Relaxed structures: V2Cl3Br3

In V2Cl3Br3, one V atom in 6 was replaced by Mg, Mn or Cd. All runs used one cell of 24 atoms, in which the atoms and the lattice relaxed.

V2Cl3Br3 (P-62m), spin-polarized, relaxed in rev-vdW-DF2 (VASP):
{"group": "P-62m", "cell": {"a": 6.279, "c": 5.984}, "sites": [["Br", "3g", 0, 0.6838, 0.5], ["Cl", "3f", 0, 0.2995, 0], ["V", "2e", 0, 0, 0.2399]]}

Mg substituting for V in V2Cl3Br3 (P-62m), 1 in 6, spin-polarized, relaxed in r2SCAN+D3(BJ) (VASP):
{"group": "R3m", "cell": {"a": 10.943, "c": 18.145}, "sites": [["Br", "9b", 0.2087, 0.1044, 0.6646], ["Br", "9b", 0.2109, 0.1054, 0.3338], ["Br", "9b", 0.2131, 0.1065, 0.0081], ["Cl", "9b", 0.0978, 0.1956, 0.1689], ["Cl", "9b", 0.0988, 0.1975, 0.4989], ["Cl", "9b", 0.0993, 0.1986, 0.8263], ["Mg", "3a", 0, 0, 0.9145], ["V", "3a", 0, 0, 0.086], ["V", "3a", 0, 0, 0.2498], ["V", "3a", 0, 0, 0.4185], ["V", "3a", 0, 0, 0.5786], ["V", "3a", 0, 0, 0.7509]]}

Mg substituting for V in V2Cl3Br3 (P-62m), 1 in 6, spin-polarized, relaxed in rev-vdW-DF2 (VASP):
{"group": "R3m", "cell": {"a": 10.899, "c": 18.106}, "sites": [["Br", "9b", 0.2107, 0.1054, 0.6635], ["Br", "9b", 0.2108, 0.1054, 0.334], ["Br", "9b", 0.2149, 0.1074, 0.0086], ["Cl", "9b", 0.0987, 0.1974, 0.4991], ["Cl", "9b", 0.0987, 0.1974, 0.1696], ["Cl", "9b", 0.1001, 0.2002, 0.8256], ["Mg", "3a", 0, 0, 0.9145], ["V", "3a", 0, 0, 0.0871], ["V", "3a", 0, 0, 0.2484], ["V", "3a", 0, 0, 0.4185], ["V", "3a", 0, 0, 0.5807], ["V", "3a", 0, 0, 0.7497]]}

Mn substituting for V in V2Cl3Br3 (P-62m), 1 in 6, spin-polarized, relaxed in r2SCAN+D3(BJ) (VASP):
{"group": "R3m", "cell": {"a": 10.923, "c": 18.096}, "sites": [["Br", "9b", 0.2098, 0.1049, 0.3337], ["Br", "9b", 0.2106, 0.1053, 0.6648], ["Br", "9b", 0.2122, 0.1061, 0.0053], ["Cl", "9b", 0.0987, 0.1973, 0.8282], ["Cl", "9b", 0.099, 0.1979, 0.4992], ["Cl", "9b", 0.0993, 0.1985, 0.1687], ["Mn", "3a", 0, 0, 0.9162], ["V", "3a", 0, 0, 0.0886], ["V", "3a", 0, 0, 0.2476], ["V", "3a", 0, 0, 0.4191], ["V", "3a", 0, 0, 0.5794], ["V", "3a", 0, 0, 0.7496]]}

Mn substituting for V in V2Cl3Br3 (P-62m), 1 in 6, spin-polarized, relaxed in rev-vdW-DF2 (VASP):
{"group": "R3m", "cell": {"a": 10.886, "c": 17.685}, "sites": [["Br", "9b", 0.21, 0.105, 0.3331], ["Br", "9b", 0.2118, 0.1059, 0.6688], ["Br", "9b", 0.2124, 0.1062, 0.9994], ["Cl", "9b", 0.0996, 0.1992, 0.5017], ["Cl", "9b", 0.1002, 0.2004, 0.1653], ["Cl", "9b", 0.1009, 0.2018, 0.8317], ["Mn", "3a", 0, 0, 0.9106], ["V", "3a", 0, 0, 0.0833], ["V", "3a", 0, 0, 0.2445], ["V", "3a", 0, 0, 0.4215], ["V", "3a", 0, 0, 0.5838], ["V", "3a", 0, 0, 0.7561]]}

Cd substituting for V in V2Cl3Br3 (P-62m), 1 in 6, spin-polarized, relaxed in r2SCAN+D3(BJ) (VASP):
{"group": "R3m", "cell": {"a": 10.971, "c": 18.448}, "sites": [["Br", "9b", 0.2078, 0.1039, 0.661], ["Br", "9b", 0.2099, 0.105, 0.3349], ["Br", "9b", 0.2158, 0.1079, 0.0149], ["Cd", "3a", 0, 0, 0.9172], ["Cl", "9b", 0.0977, 0.1954, 0.1724], ["Cl", "9b", 0.0986, 0.1971, 0.4977], ["Cl", "9b", 0.1004, 0.2008, 0.8187], ["V", "3a", 0, 0, 0.0908], ["V", "3a", 0, 0, 0.2515], ["V", "3a", 0, 0, 0.4187], ["V", "3a", 0, 0, 0.5761], ["V", "3a", 0, 0, 0.7472]]}

Cd substituting for V in V2Cl3Br3 (P-62m), 1 in 6, spin-polarized, relaxed in rev-vdW-DF2 (VASP):
{"group": "R3m", "cell": {"a": 10.932, "c": 18.391}, "sites": [["Br", "9b", 0.2097, 0.1049, 0.6601], ["Br", "9b", 0.2099, 0.105, 0.3349], ["Br", "9b", 0.2178, 0.1089, 0.0154], ["Cd", "3a", 0, 0, 0.9171], ["Cl", "9b", 0.0984, 0.1969, 0.1728], ["Cl", "9b", 0.0985, 0.1969, 0.4979], ["Cl", "9b", 0.1014, 0.2028, 0.8181], ["V", "3a", 0, 0, 0.0914], ["V", "3a", 0, 0, 0.2503], ["V", "3a", 0, 0, 0.4188], ["V", "3a", 0, 0, 0.5783], ["V", "3a", 0, 0, 0.7464]]}
